VNi2 (Cmcm)

This crystal was modelled from VAu2 (Cmcm) by replacing Au by Cu, then replacing Cu by Ni.

PBEsol: plane-wave DFT (our DFT code), gave the structure
MACE-MPA-0: machine-learned potential, relaxed for itself
v2-sregTM: meta-GGA DFT (VASP), at the PBEsol geometry
r2SCAN: meta-GGA DFT (our DFT code), relaxed for itself

Computing times, on virtual CPUs of a shared AMD EPYC server
Method | k-points | One run
PBEsol (our DFT code) | 10×10×9 | 95 s on 1 CPU
v2-sregTM (VASP) | 10×10×9 | not given
r2SCAN (our DFT code) | 10×10×9 | 97 s on 1 CPU
MACE-MPA-0 | n/a | under 1 s on 1 CPU
PBEsol+DMFT (w2dynamics) | 10×10×10 | not given
One run is the wall time to compute the 6-atom cell from scratch, at fixed geometry with those k-points, plus any analysis of its bands, orbitals and charges, which differs between methods. DMFT's k-points and times are for primitive cells, which can have fewer atoms, and one run covers its bands and all the iterations of its loop.

v2-sregTM is a simplified and regularised form of Tao and Mo's meta-GGA. The density of states is a broadened average over interpolated bands, and can be 20% or more from the value at the Fermi level itself. The spins were started parallel, and another order may lie lower.

Property | PBEsol | MACE-MPA-0 | v2-sregTM | r2SCAN
Formation energy (eV/atom) | −0.246 | −0.224 | n/a | −0.218
Spin moment per atom (μB) | 0.16 | n/a | 0.19 | 0.22
Volume per atom (Å³) | 11.08 | 11.60 | n/a | 11.21
Bulk modulus (GPa) | 232 | 195 | n/a | 229
Density of states at E_F (states/eV per atom) | 0.86 | n/a | 0.73 | 0.68
Shear modulus (GPa) | 90 | 75 | n/a | 86
Debye temperature from elasticity (K) | 491 | 451 | n/a | 481
Highest phonon at Γ (cm⁻¹) | 287 | 234 | n/a | 287

It has no band gap in PBEsol, and the states at the Fermi level are mainly V d and Ni d. The hybrid HSE06 in our DFT code has no result, as its electronic state failed the program's own checks. Dynamical mean-field theory (PBEsol+DMFT in w2dynamics; U = 8.5 eV and J = 0.93 eV on Ni d; U = 4.9 eV and J = 0.64 eV on V d) describes the paramagnet at 600 K. Such results depend on U and J. The paramagnet is a Fermi liquid. It has a mass enhancement of 1.6 and no large unscreened d moment.

At 0 K, PBEsol finds no imaginary vibration at the zone centre.

data_VNi2
_symmetry_space_group_name_H-M 'Cmcm'
_symmetry_Int_Tables_number 63
_cell_length_a 7.495
_cell_length_b 4.326
_cell_length_c 4.102
_cell_angle_alpha 90
_cell_angle_beta 90
_cell_angle_gamma 90
loop_
_atom_site_label
_atom_site_fract_x
_atom_site_fract_y
_atom_site_fract_z
V1 0 0.2036 0.75
Ni1 0.1683 0.3203 0.25